Relaxed structures: MnFeCo2Pt2Ni2

Biaxial strain was applied to MnFeCo2Pt2Ni2 in the (001) plane. Positive strain is tensile. The atoms and the rest of the lattice relaxed, so that the only stress is the imposed one.

MnFeCo2Pt2Ni2 (P4/mmm), spin-polarized, relaxed in PBE:
{"group": "P4/mmm", "cell": {"a": 3.776, "c": 14.121}, "sites": [["Co", "4i", 0, 0.5, 0.2458], ["Fe", "2g", 0, 0, 0.1363], ["Mn", "2g", 0, 0, 0.3651], ["Ni", "2h", 0.5, 0.5, 0.1313], ["Ni", "2h", 0.5, 0.5, 0.3654], ["Pt", "2e", 0, 0.5, 0.5], ["Pt", "2f", 0, 0.5, 0]]}

MnFeCo2Pt2Ni2 (P4/mmm), -1.2% biaxial strain in the (001) plane, spin-polarized, relaxed in PBE:
{"group": "P4/mmm", "cell": {"a": 3.731, "c": 14.348}, "sites": [["Co", "4i", 0, 0.5, 0.246], ["Fe", "2g", 0, 0, 0.1359], ["Mn", "2g", 0, 0, 0.3653], ["Ni", "2h", 0.5, 0.5, 0.1308], ["Ni", "2h", 0.5, 0.5, 0.366], ["Pt", "2e", 0, 0.5, 0.5], ["Pt", "2f", 0, 0.5, 0]]}

MnFeCo2Pt2Ni2 (P4/mmm), +1.2% biaxial strain in the (001) plane, spin-polarized, relaxed in PBE:
{"group": "P4/mmm", "cell": {"a": 3.821, "c": 13.895}, "sites": [["Co", "4i", 0, 0.5, 0.2455], ["Fe", "2g", 0, 0, 0.1367], ["Mn", "2g", 0, 0, 0.3647], ["Ni", "2h", 0.5, 0.5, 0.1317], ["Ni", "2h", 0.5, 0.5, 0.3648], ["Pt", "2e", 0, 0.5, 0.5], ["Pt", "2f", 0, 0.5, 0]]}

MnFeCo2Pt2Ni2 (P4/mmm), +2.4% biaxial strain in the (001) plane, spin-polarized, relaxed in PBE:
{"group": "P4/mmm", "cell": {"a": 3.867, "c": 13.666}, "sites": [["Co", "4i", 0, 0.5, 0.2452], ["Fe", "2g", 0, 0, 0.137], ["Mn", "2g", 0, 0, 0.3644], ["Ni", "2h", 0.5, 0.5, 0.1322], ["Ni", "2h", 0.5, 0.5, 0.3641], ["Pt", "2e", 0, 0.5, 0.5], ["Pt", "2f", 0, 0.5, 0]]}

MnFeCo2Pt2Ni2 (P4/mmm), +2.4% biaxial strain in the (001) plane, other dimensions held, spin-polarized, relaxed in PBE:
{"group": "P4/mmm", "cell": {"a": 3.867, "c": 14.121}, "sites": [["Co", "4i", 0, 0.5, 0.2444], ["Fe", "2g", 0, 0, 0.1362], ["Mn", "2g", 0, 0, 0.3652], ["Ni", "2h", 0.5, 0.5, 0.1309], ["Ni", "2h", 0.5, 0.5, 0.3646], ["Pt", "2e", 0, 0.5, 0.5], ["Pt", "2f", 0, 0.5, 0]]}
